YSc2Al2N5 (Immm)

The starting structure is that of ScN (Fm-3m), with 1/5 of the Sc replaced by Y and 2/5 of the Sc replaced by Al in one ordered arrangement.

Method
PBEsol: plane-wave DFT (VASP), gave the structure
SevenNet-0: machine-learned potential, relaxed for itself
r2SCAN+rVV10: meta-GGA DFT (VASP), at the PBEsol geometry

Computing times, on virtual CPUs of a shared server
Method | k-points | One run
PBEsol (VASP) | 9×9×9 | 3.8 min on 2 CPUs
r2SCAN+rVV10 (VASP) | 9×9×9 | 4.7 min on 6 CPUs
SevenNet-0 | n/a | under 1 s on 1 CPU
One run is the wall time to compute the 10-atom cell from scratch, at fixed geometry with those k-points, plus any analysis of its bands, orbitals and charges, which differs between methods.

A machine-learned potential finds that this structure, once disturbed, distorts and gains at least 104 meV per atom.

Structure
data_YSc2Al2N5
_symmetry_space_group_name_H-M 'Immm'
_symmetry_Int_Tables_number 71
_cell_length_a 3.104
_cell_length_b 4.514
_cell_length_c 15.565
_cell_angle_alpha 90
_cell_angle_beta 90
_cell_angle_gamma 90
loop_
_atom_site_label
_atom_site_fract_x
_atom_site_fract_y
_atom_site_fract_z
N1 0 0.5 0.1084
N2 0.5 0 0.1914
N3 0.5 0 0
Al1 0 0 0.103
Sc1 0 0 0.2974
Y1 0 0 0.5

Y has 6 N at 2.26 to 2.29 Å; Sc has 6 N at 2.14 to 2.27 Å; Al has 6 N at 2.07 to 2.26 Å.

Properties
Property | Method and value
Band gap (eV) | PBEsol gives 0.44, r2SCAN+rVV10 gives 0.96
Formation energy (eV/atom) | PBEsol gives −1.540, SevenNet-0 gives −1.448
Volume per atom (Å³) | PBEsol gives 10.90, SevenNet-0 gives 11.23
Harmonic-mean electron mass (m_e) | PBEsol gives 0.313
Harmonic-mean hole mass (m_e) | PBEsol gives 0.40

In PBEsol the gap is indirect; the valence edge is mainly N p; the conduction edge is mainly Sc d and Y d.

Stability
At 0 K, SevenNet-0 finds it unstable, with imaginary vibration at the zone centre (down to 231i cm⁻¹).